Relaxed structures: LiNbO2

In LiNbO2, a fraction x of the Li atoms was replaced by Na. Every composition used one cell of 12 atoms with 3 of these sites, and the atoms and the lattice relaxed.

NaLi2Nb3O6 (Cm), relaxed in PBEsol:
{"group": "Cm", "cell": {"a": 5.037, "b": 8.724, "c": 5.747, "beta": 106.96}, "sites": [["Li", "4b", 0.4988, 0.1667, 0.9972], ["Na", "2a", 0.0015, 0, 0.0045], ["Nb", "2a", 0.1712, 0, 0.515], ["Nb", "4b", 0.1717, 0.3336, 0.5142], ["O", "2a", 0.0762, 0.5, 0.7541], ["O", "2a", 0.431, 0, 0.276], ["O", "4b", 0.0888, 0.1711, 0.754], ["O", "4b", 0.4228, 0.3304, 0.2761]]}

Na2LiNb3O6 (Cm), relaxed in PBEsol:
{"group": "Cm", "cell": {"a": 5.067, "b": 8.776, "c": 5.933, "beta": 106.52}, "sites": [["Li", "2a", 0.1605, 0.5, 0.9812], ["Na", "4b", 0.1688, 0.1667, 0.0065], ["Nb", "2a", 0.3383, 0.5, 0.5137], ["Nb", "4b", 0.3382, 0.1669, 0.5154], ["O", "2a", 0.0923, 0, 0.2861], ["O", "2a", 0.2553, 0, 0.7453], ["O", "4b", 0.097, 0.3351, 0.286], ["O", "4b", 0.2449, 0.3373, 0.7453]]}
